Relaxed structures: MgO2

In MgO2, every O atom was replaced by S or Se. Each began in the structure of MgO2, and the atoms and the lattice relaxed within its symmetry.

MgO2 (Pa-3), relaxed in PBEsol (Quantum ESPRESSO):
{"group": "Pa-3", "cell": {"a": 4.845}, "sites": [["Mg", "4a", 0, 0, 0], ["O", "8c", 0.0888, 0.5888, 0.9112]]}

MgO2 (Pa-3), relaxed in SCAN (VASP):
{"group": "Pa-3", "cell": {"a": 4.813}, "sites": [["Mg", "4a", 0, 0, 0], ["O", "8c", 0.09, 0.5899, 0.9101]]}

MgS2 (Pa-3), relaxed in SCAN (VASP):
{"group": "Pa-3", "cell": {"a": 6.085}, "sites": [["Mg", "4a", 0, 0, 0], ["S", "8c", 0.0988, 0.5988, 0.9012]]}

MgSe2 (Pa-3), relaxed in SOGGA (VASP):
{"group": "Pa-3", "cell": {"a": 6.397}, "sites": [["Mg", "4a", 0, 0, 0], ["Se", "8c", 0.1074, 0.6074, 0.8926]]}

MgSe2 (Pa-3), relaxed in LDA (VASP):
{"group": "Pa-3", "cell": {"a": 6.362}, "sites": [["Mg", "4a", 0, 0, 0], ["Se", "8c", 0.1079, 0.6079, 0.8921]]}

MgSe2 (Pa-3), relaxed in SCAN (VASP):
{"group": "Pa-3", "cell": {"a": 6.451}, "sites": [["Mg", "4a", 0, 0, 0], ["Se", "8c", 0.1064, 0.6064, 0.8936]]}
